Relaxed structures: Sc4BiSe2

In Sc4BiSe2, one Bi atom in 4 was replaced by Sn or Sb. All runs used one cell of 28 atoms, in which the atoms and the lattice relaxed.

Sc4BiSe2 (P21/m), relaxed in HSE06:
{"group": "P2_1/m", "cell": {"a": 3.919, "b": 12.694, "c": 6.631, "beta": 107.17}, "sites": [["Bi", "2e", 0.1036, 0.25, 0.2075], ["Sc", "2a", 0, 0, 0], ["Sc", "2e", 0.429, 0.25, 0.8589], ["Sc", "4f", 0.2633, 0.6225, 0.5263], ["Se", "4f", 0.3657, 0.0563, 0.7313]]}

Sc4BiSe2 (P21/m), relaxed in HISS:
{"group": "P2_1/m", "cell": {"a": 3.909, "b": 12.668, "c": 6.634, "beta": 107.1}, "sites": [["Bi", "2e", 0.1028, 0.25, 0.2057], ["Sc", "2a", 0, 0, 0], ["Sc", "2e", 0.4286, 0.25, 0.8577], ["Sc", "4f", 0.2634, 0.623, 0.5269], ["Se", "4f", 0.3656, 0.0561, 0.7309]]}

Sn substituting for Bi in Sc4BiSe2 (P21/m), 1 in 4, relaxed in r2SCAN:
28
Lattice="1.9674 6.2905 0 -7.8713 0.0005 0 3.9356 -0.0003 12.8407" pbc="T T T"
Sc -0.007 0.057 0.201
Sc -3.929 0.117 0.348
Se -3.932 4.607 0.717
Se -0.002 4.574 0.739
Sc -2.002 2.947 1.579
Sc -5.866 2.95 1.585
Sn -3.935 1.348 3.21
Bi 0.004 1.325 3.21
Sc -3.89 5.42 3.21
Sc -0.041 5.439 3.21
Sc -2.002 2.947 4.841
Sc 2.006 2.95 4.835
Se -3.932 4.607 5.703
Se -0.002 4.574 5.681
Sc -3.929 0.117 6.072
Sc -0.007 0.057 6.219
Se 1.97 1.66 7.142
Se -1.973 1.658 7.151
Sc -3.936 3.294 7.983
Sc -0.004 3.297 7.982
Sc -1.971 0.872 9.635
Sc 1.965 0.872 9.626
Bi 1.965 4.947 9.592
Bi -1.97 4.947 9.669
Sc 0 3.294 11.278
Sc 3.932 3.297 11.279
Se -1.965 1.66 12.119
Se 1.963 1.658 12.111

Sn substituting for Bi in Sc4BiSe2 (P21/m), 1 in 4, relaxed in PBEsol:
28
Lattice="1.9532 6.1962 0 -7.8139 0.0003 0 3.9069 -0.0001 12.6835" pbc="T T T"
Sc -0.004 0.018 0.076
Sc -3.903 0.078 0.234
Se -3.907 4.534 0.721
Se 0.002 4.51 0.741
Sc -5.831 2.908 1.56
Sc -1.98 2.908 1.555
Sn -3.908 1.336 3.171
Bi 0.005 1.297 3.171
Sc -3.853 5.347 3.171
Sc -0.051 5.372 3.171
Sc -1.98 2.908 4.787
Sc 1.983 2.908 4.781
Se -3.907 4.534 5.621
Se 0.002 4.51 5.601
Sc -3.903 0.078 6.108
Sc -0.004 0.018 6.266
Se -1.958 1.646 7.063
Se 1.956 1.649 7.058
Sc -3.906 3.253 7.876
Sc -0.005 3.255 7.872
Sc -1.956 0.866 9.516
Sc 1.951 0.866 9.509
Bi -1.956 4.878 9.544
Bi 1.951 4.878 9.481
Sc 0.001 3.253 11.149
Sc 3.902 3.255 11.154
Se -1.95 1.649 11.967
Se 1.949 1.646 11.962

Sn substituting for Bi in Sc4BiSe2 (P21/m), 1 in 4, relaxed in HSE06:
28
Lattice="1.9615 6.2724 0 -7.8498 0.0012 0 3.9249 -0.0006 12.8049" pbc="T T T"
Sc -0.008 0.063 0.218
Sc -3.919 0.121 0.351
Se -3.921 4.595 0.714
Se -0.003 4.561 0.737
Sc -5.848 2.943 1.576
Sc -1.996 2.938 1.568
Sn -3.924 1.345 3.201
Bi 0.005 1.329 3.201
Sc -3.885 5.404 3.201
Sc -0.034 5.422 3.201
Sc -1.996 2.938 4.834
Sc 2.001 2.942 4.827
Se -3.921 4.595 5.688
Se -0.003 4.561 5.666
Sc -3.919 0.121 6.052
Sc -0.008 0.063 6.185
Se -1.966 1.649 7.13
Se 1.963 1.65 7.122
Sc -3.927 3.281 7.954
Sc -0.004 3.286 7.954
Sc -1.967 0.872 9.608
Sc 1.958 0.871 9.6
Bi -1.966 4.93 9.636
Bi 1.959 4.93 9.571
Sc -0.002 3.281 11.253
Sc 3.921 3.286 11.254
Se 1.959 1.648 12.077
Se -1.962 1.651 12.086

Sb substituting for Bi in Sc4BiSe2 (P21/m), 1 in 4, relaxed in r2SCAN:
28
Lattice="1.9608 6.3026 0 -7.8476 0.0013 0 3.9238 -0.0007 12.8267" pbc="T T T"
Sc -0.007 0.065 0.221
Sc -3.919 0.12 0.355
Se -3.922 4.61 0.727
Se -0.003 4.585 0.736
Sc -5.86 2.955 1.581
Sc -1.986 2.952 1.579
Bi 0 1.318 3.207
Sb -3.922 1.351 3.207
Sc -3.867 5.443 3.207
Sc -0.057 5.437 3.207
Sc -1.986 2.952 4.834
Sc 1.988 2.954 4.832
Se -3.922 4.61 5.686
Se -0.003 4.585 5.677
Sc -3.919 0.12 6.058
Sc -0.007 0.065 6.192
Se -1.968 1.66 7.14
Se 1.967 1.661 7.133
Sc -3.923 3.307 7.971
Sc -0.004 3.301 7.971
Sc -1.963 0.875 9.624
Sc 1.961 0.874 9.616
Bi 1.96 4.955 9.582
Bi -1.964 4.956 9.658
Sc 0.001 3.307 11.269
Sc 3.92 3.3 11.269
Se -1.957 1.662 12.107
Se 1.955 1.659 12.1

Sb substituting for Bi in Sc4BiSe2 (P21/m), 1 in 4, relaxed in PBEsol:
28
Lattice="1.9466 6.2089 0 -7.7867 0.0001 0 3.8933 -0.0001 12.6747" pbc="T T T"
Sc -0.006 0.021 0.093
Sc -3.887 0.081 0.245
Se -3.892 4.54 0.729
Se 0 4.516 0.737
Sc -5.815 2.912 1.558
Sc -1.969 2.91 1.555
Sb -3.891 1.325 3.169
Bi 0 1.293 3.169
Sc -3.838 5.365 3.169
Sc -0.052 5.358 3.169
Sc -1.969 2.91 4.782
Sc 1.972 2.912 4.78
Se -3.892 4.54 5.608
Se 0 4.516 5.6
Sc -3.887 0.081 6.093
Sc -0.006 0.021 6.244
Se -1.952 1.65 7.058
Se 1.952 1.651 7.051
Sc -3.891 3.27 7.868
Sc -0.005 3.264 7.868
Sc -1.949 0.874 9.51
Sc 1.944 0.874 9.502
Bi -1.948 4.894 9.539
Bi 1.945 4.894 9.473
Sc 0.002 3.27 11.144
Sc 3.889 3.264 11.144
Se 1.941 1.65 11.954
Se -1.942 1.651 11.961

Sb substituting for Bi in Sc4BiSe2 (P21/m), 1 in 4, relaxed in HSE06:
28
Lattice="1.953 6.29 0 -7.8196 0.0023 0 3.9098 -0.0012 12.7914" pbc="T T T"
Sc -0.007 0.083 0.265
Sc -3.905 0.131 0.373
Se -3.908 4.605 0.723
Se -0.005 4.579 0.734
Sc -1.98 2.95 1.565
Sc -5.838 2.953 1.568
Bi -0.001 1.331 3.198
Sb -3.909 1.358 3.198
Sc -3.856 5.437 3.198
Sc -0.057 5.433 3.198
Sc -1.98 2.95 4.83
Sc 1.981 2.95 4.828
Se -3.908 4.605 5.673
Se -0.005 4.579 5.662
Sc -3.905 0.131 6.023
Sc -0.007 0.083 6.131
Se -1.961 1.645 7.119
Se 1.959 1.646 7.111
Sc -3.909 3.291 7.939
Sc -0.003 3.286 7.938
Sc -1.955 0.87 9.598
Sc 1.954 0.869 9.589
Bi -1.957 4.935 9.627
Bi 1.953 4.934 9.56
Sc 0.001 3.29 11.248
Sc 3.907 3.285 11.249
Se -1.951 1.647 12.076
Se 1.949 1.644 12.068

Sb substituting for Bi in Sc4BiSe2 (P21/m), 1 in 4, relaxed in HISS:
28
Lattice="1.9442 6.2991 0 -7.7849 0.0026 0 3.8925 -0.0013 12.7955" pbc="T T T"
Sc -0.007 0.109 0.339
Sc -3.889 0.15 0.423
Se -3.891 4.612 0.715
Se -0.003 4.586 0.727
Sc -5.811 2.952 1.572
Sc -1.972 2.953 1.571
Bi -0.001 1.335 3.199
Sb -3.891 1.368 3.199
Sc -3.829 5.445 3.199
Sc -0.066 5.441 3.199
Sc 1.973 2.949 4.826
Sc -1.972 2.953 4.827
Se -3.891 4.612 5.683
Se -0.003 4.586 5.671
Sc -3.889 0.15 5.975
Sc -0.007 0.109 6.059
Se -1.951 1.639 7.116
Se 1.949 1.639 7.109
Sc -3.892 3.287 7.946
Sc -0.003 3.283 7.945
Sc -1.947 0.868 9.6
Sc 1.946 0.867 9.593
Bi -1.949 4.936 9.625
Bi 1.944 4.934 9.568
Sc 0 3.286 11.247
Sc 3.89 3.282 11.248
Se -1.944 1.641 12.084
Se 1.942 1.637 12.077
